Relaxed structures: ReB2

In ReB2, every B atom was replaced by C, Al or Ga. Each began in the structure of ReB2, and the atoms and the lattice relaxed within its symmetry.

ReC2 (P63/mmc), unstable to distortion according to a learned potential, relaxed in PBEsol (our DFT code):
{"group": "P6_3/mmc", "cell": {"a": 3.13, "c": 6.675}, "sites": [["C", "4f", "1/3", "2/3", 0.5875], ["Re", "2c", "1/3", "2/3", 0.25]]}

ReC2 (P63/mmc), unstable to distortion according to a learned potential, relaxed in LDA (GPAW):
{"group": "P6_3/mmc", "cell": {"a": 3.104, "c": 6.623}, "sites": [["C", "4f", "1/3", "2/3", 0.5878], ["Re", "2c", "1/3", "2/3", 0.25]]}

ReAl2 (P63/mmc), unstable to distortion according to a learned potential, relaxed in PBEsol (our DFT code):
{"group": "P6_3/mmc", "cell": {"a": 3.477, "c": 9.251}, "sites": [["Al", "4f", "1/3", "2/3", 0.5845], ["Re", "2c", "1/3", "2/3", 0.25]]}

ReAl2 (P63/mmc), unstable to distortion according to a learned potential, relaxed in LDA (GPAW):
{"group": "P6_3/mmc", "cell": {"a": 3.456, "c": 9.169}, "sites": [["Al", "4f", "1/3", "2/3", 0.5843], ["Re", "2c", "1/3", "2/3", 0.25]]}

ReGa2 (P63/mmc), relaxed in LDA (GPAW):
{"group": "P6_3/mmc", "cell": {"a": 3.444, "c": 9.09}, "sites": [["Ga", "4f", "1/3", "2/3", 0.5793], ["Re", "2c", "1/3", "2/3", 0.25]]}

ReC2 (P63/mmc), held on the lattice of ReB2, relaxed in LDA (GPAW):
{"group": "P6_3/mmc", "cell": {"a": 2.871, "c": 7.398}, "sites": [["C", "4f", "1/3", "2/3", 0.549], ["Re", "2c", "1/3", "2/3", 0.25]]}
